Relaxed structures: RuCo2GeSi2

Films of RuCo2GeSi2 with (110) faces were cut to different thicknesses. Each has the bulk's composition, and bare surfaces. The in-plane lattice was held at the bulk's, and all atoms relaxed.

The (110) surface of RuCo2GeSi2 (P4mm), 4.1 Å film, spin-polarized, relaxed in PBEsol:
12
Lattice="8.4512 0 0 0 4.0518 0 0 0 15.0277" pbc="T T F"
Ge 4.33 0 6.373
Si 1.302 0 6.543
Si 7.069 0 6.479
Ru 2.765 2.026 6.514
Co 5.744 2.026 6.621
Co 8.369 2.026 6.616
Co 5.744 0 8.406
Co 8.369 0 8.412
Ru 2.765 0 8.514
Si 1.302 2.026 8.485
Si 7.069 2.026 8.548
Ge 4.33 2.026 8.654

The (110) surface of RuCo2GeSi2 (P4mm), 4.1 Å film, spin-polarized, relaxed in r2SCAN (doubtful):
12
Lattice="8.569 0 0 0 4.0483 0 0 0 15.0277" pbc="T T F"
Ge 4.357 0 6.377
Ru 2.796 2.024 6.501
Si 1.347 0 6.553
Si 7.173 0 6.563
Co 5.79 2.024 6.572
Co 8.528 2.024 6.572
Ru 2.796 0 8.526
Co 5.79 0 8.456
Co 8.528 0 8.456
Si 1.347 2.024 8.475
Si 7.173 2.024 8.465
Ge 4.357 2.024 8.65

The (110) surface of RuCo2GeSi2 (P4mm), 6.1 Å film, spin-polarized, relaxed in PBEsol:
18
Lattice="8.4512 0 0 0 4.0518 0 0 0 17.0553" pbc="T T F"
Ge 4.36 0 6.202
Si 1.29 0 6.497
Si 7.067 0 6.539
Ru 2.789 2.026 6.524
Co 5.729 2.026 6.68
Co 8.4 2.026 6.711
Ru 2.698 0 8.528
Co 5.707 0 8.528
Co 8.386 0 8.528
Si 1.352 2.026 8.528
Ge 4.266 2.026 8.528
Si 7.058 2.026 8.528
Co 8.4 2.026 10.345
Co 5.729 2.026 10.375
Si 7.067 0 10.516
Ru 2.789 2.026 10.532
Si 1.29 0 10.558
Ge 4.36 0 10.854

The (110) surface of RuCo2GeSi2 (P4mm), 6.1 Å film, spin-polarized, relaxed in r2SCAN (doubtful):
18
Lattice="8.569 0 0 0 4.0483 0 0 0 17.0553" pbc="T T F"
Ge 4.45 0 6.202
Si 1.319 0 6.531
Ru 2.817 2.024 6.507
Si 7.144 0 6.589
Co 5.809 2.024 6.65
Co 8.516 2.024 6.677
Ru 2.739 0 8.528
Co 5.745 0 8.528
Co 8.534 0 8.528
Si 1.378 2.024 8.528
Ge 4.318 2.024 8.528
Si 7.152 2.024 8.528
Co 5.809 2.024 10.405
Co 8.516 2.024 10.378
Si 1.319 0 10.524
Si 7.144 0 10.466
Ru 2.817 2.024 10.549
Ge 4.45 0 10.853

The (110) surface of RuCo2GeSi2 (P4mm), 8.1 Å film, spin-polarized, relaxed in PBEsol:
24
Lattice="8.4512 0 0 0 4.0518 0 0 0 19.083" pbc="T T F"
Ge 4.349 0 6.191
Si 1.272 0 6.467
Ru 2.757 2.026 6.499
Si 7.075 0 6.573
Co 5.742 2.026 6.672
Co 8.409 2.026 6.733
Ru 2.727 0 8.533
Si 1.347 2.026 8.505
Ge 4.281 2.026 8.456
Co 5.736 0 8.592
Co 8.405 0 8.612
Si 7.059 2.026 8.55
Si 7.059 0 10.533
Co 5.736 2.026 10.491
Co 8.405 2.026 10.471
Si 1.347 0 10.578
Ge 4.281 0 10.627
Ru 2.727 2.026 10.55
Co 8.409 0 12.35
Co 5.742 0 12.411
Si 7.075 2.026 12.51
Ru 2.757 0 12.584
Si 1.272 2.026 12.616
Ge 4.349 2.026 12.892

The (110) surface of RuCo2GeSi2 (P4mm), 8.1 Å film, spin-polarized, relaxed in r2SCAN (doubtful):
24
Lattice="8.569 0 0 0 4.0483 0 0 0 19.083" pbc="T T F"
Ge 4.458 0 6.216
Si 1.265 0 6.513
Ru 2.773 2.024 6.489
Si 7.183 0 6.58
Co 5.865 2.024 6.656
Co 8.502 2.024 6.731
Ge 4.336 2.024 8.439
Ru 2.753 0 8.531
Si 1.366 2.024 8.508
Co 5.789 0 8.584
Co 8.536 0 8.607
Si 7.155 2.024 8.58
Si 7.155 0 10.503
Co 5.789 2.024 10.499
Co 8.536 2.024 10.476
Si 1.366 0 10.575
Ge 4.336 0 10.644
Ru 2.753 2.024 10.552
Co 5.865 0 12.427
Co 8.502 0 12.352
Si 7.183 2.024 12.503
Ru 2.773 0 12.594
Si 1.265 2.024 12.57
Ge 4.458 2.024 12.867
